Computed properties of MnFe2C (P21/c)

This crystal was built from Mn3C (Pnma) by replacing 66.7% of the Mn by Fe in an ordered pattern.

Structure relaxed by PBEsol in the program VASP. Also run on that structure: r2SCAN (VASP) and MVS (VASP). Relaxed separately: the machine-learned potential MACE-MPA-0.

Computing times, on virtual CPUs of a shared AMD EPYC server
Method | k-points | One run
PBEsol (VASP) | 7×5×7 | not given
r2SCAN (VASP) | 7×5×7 | not given
MVS (VASP) | 7×5×7 | not given
MACE-MPA-0 | n/a | under 1 s on 1 CPU
PBEsol+DMFT (w2dynamics) | 8×8×6 | 12 min on 16 CPUs
One run is the wall time to compute the 16-atom cell from scratch, at fixed geometry with those k-points, plus any analysis of its bands, orbitals and charges, which differs between methods. DMFT's k-points and times are for primitive cells, which can have fewer atoms, and one run covers its bands and all the iterations of its loop.

The formation energy's elemental references include diamond-cubic C and antiferromagnetic fcc Mn. MVS is the meta-GGA “made very simple”, a forerunner of SCAN. The density of states is a broadened average over interpolated bands, and can be 20% or more from the value at the Fermi level itself. The spins were started parallel, and another order may lie lower. A review of the runs doubts the formation energy from r2SCAN (VASP), as the result may owe much to the strain of another method's geometry.

data_MnFe2C
_symmetry_space_group_name_H-M 'P21/c'
_symmetry_Int_Tables_number 14
_cell_length_a 4.35
_cell_length_b 4.875
_cell_length_c 7.805
_cell_angle_alpha 90
_cell_angle_beta 122.78
_cell_angle_gamma 90
loop_
_atom_site_label
_atom_site_fract_x
_atom_site_fract_y
_atom_site_fract_z
C1 0.1843 0.6203 0.2414
Fe1 0.6007 0.4671 0.2513
Fe2 0.2775 0.3164 0.4321
Mn1 0.9005 0.3109 0.0629

Property | Method and value
Formation energy (eV/atom) | PBEsol gives −0.076, MACE-MPA-0 gives −0.038
Spin moment per atom (μB) | PBEsol gives 0.06, r2SCAN gives 1.54, MVS gives 1.71
Volume per atom (Å³) | PBEsol gives 8.70, MACE-MPA-0 gives 9.00
Bulk modulus (GPa) | MACE-MPA-0 gives 144
Density of states within 0.4 eV of E_F (states/eV per atom) | PBEsol gives 1.32, r2SCAN gives 0.78, MVS gives 0.71

It has no band gap in PBEsol, and the states at the Fermi level are mainly Fe d and Mn d. Dynamical mean-field theory (PBEsol+DMFT in w2dynamics; U = 6.6 eV and J = 0.82 eV on Fe d; U = 6 eV and J = 0.76 eV on Mn d) describes the paramagnet at 600 K. Such results depend on U and J. The paramagnet is a Fermi liquid. It has a mass enhancement of 1.7 and no large unscreened d moment.

At 0 K, MACE-MPA-0 finds no imaginary vibration in a supercell of 64 atoms.